Relaxed structures: CdSe

Films of CdSe with (10-10) faces were cut to different thicknesses. Each has the bulk's composition, and bare surfaces. The in-plane lattice was held at the bulk's, and all atoms relaxed.

The (10-10) surface of CdSe (P63mc), 3.7 Å film, relaxed in LDA (GPAW):
4
Lattice="4.2408 0 0 0 6.9314 0 0 0 14.2296" pbc="T T F"
Se 2.12 4.491 6.183
Cd 0 3.301 6.944
Cd 2.12 6.767 7.286
Se 0 1.025 8.047

The (10-10) surface of CdSe (P63mc), 7.4 Å film, relaxed in LDA (GPAW):
8
Lattice="4.2408 0 0 0 6.9314 0 0 0 17.9185" pbc="T T F"
Se 2.12 4.319 6.242
Cd 2.12 6.627 7.189
Cd 0 3.648 7.546
Se 0 0.99 7.84
Se 0 4.456 10.078
Cd 0 0.182 10.372
Cd 2.12 3.162 10.729
Se 2.12 0.853 11.676

The (10-10) surface of CdSe (P63mc), 11.1 Å film, relaxed in LDA (GPAW):
12
Lattice="4.2408 0 0 0 6.9314 0 0 0 21.6073" pbc="T T F"
Se 2.12 4.257 6.27
Cd 2.12 6.579 7.17
Cd 0 3.611 7.591
Se 0 0.953 7.801
Se 0 4.415 10.102
Cd 0 0.095 10.284
Cd 2.12 3.56 11.323
Se 2.12 0.949 11.506
Se 2.12 4.419 13.806
Cd 2.12 0.145 14.016
Cd 0 3.113 14.438
Se 0 0.791 15.337

The (10-10) surface of CdSe (P63mc), 14.8 Å film, relaxed in LDA (GPAW):
16
Lattice="4.2408 0 0 0 6.9314 0 0 0 25.2961" pbc="T T F"
Se 2.12 4.226 6.288
Cd 2.12 6.555 7.165
Cd 0 3.594 7.617
Se 0 0.932 7.788
Se 0 4.387 10.128
Cd 0 0.062 10.263
Cd 2.12 3.543 11.364
Se 2.12 0.937 11.473
Se 2.12 4.402 13.823
Cd 2.12 0.077 13.933
Cd 0 3.528 15.033
Se 0 0.921 15.168
Se 0 4.398 17.508
Cd 0 0.128 17.679
Cd 2.12 3.09 18.131
Se 2.12 0.76 19.008
